Computed properties of ErReNi4 (F-43m)

This crystal was built from ErRePt4 (F-43m; itself made from ErMnNi4 by substitution) by replacing Pt by Ni.

Method
PBEsol: plane-wave DFT (VASP), gave the structure
PET-OMat-S: machine-learned potential, relaxed for itself

Computing times, on virtual CPUs of a shared server
Method | k-points | One run
PBEsol (VASP) | 8×8×8 | 2.9 min on 8 CPUs
PET-OMat-S | n/a | under 1 s on 1 CPU
One run is the wall time to compute the 6-atom cell from scratch, at fixed geometry with those k-points, plus any analysis of its bands, orbitals and charges, which differs between methods.

PBEsol: Without U the 4f levels lie too near the Fermi level. The spins were started parallel, and another order may lie lower.

Properties
Property | Method and value
Formation energy (eV/atom) | PET-OMat-S gives −0.048
Volume per atom (Å³) | PET-OMat-S gives 13.48
Bulk modulus (GPa) | PET-OMat-S gives 161

Stability
At 0 K, PET-OMat-S finds no imaginary vibration in a supercell of 48 atoms. In PBEsol it is unstable against its elements.

Structure
The crystal is cubic (F-43m). Its primitive cell in fractional coordinates:
a, b, c = 4.775, 4.775, 4.775 Å; α, β, γ = 60°, 60°, 60°
Er 0 0 0
Re 0.75 0.75 0.75
Ni 0.8721 0.376 0.376
Ni 0.376 0.376 0.376
Ni 0.376 0.8721 0.376
Ni 0.376 0.376 0.8721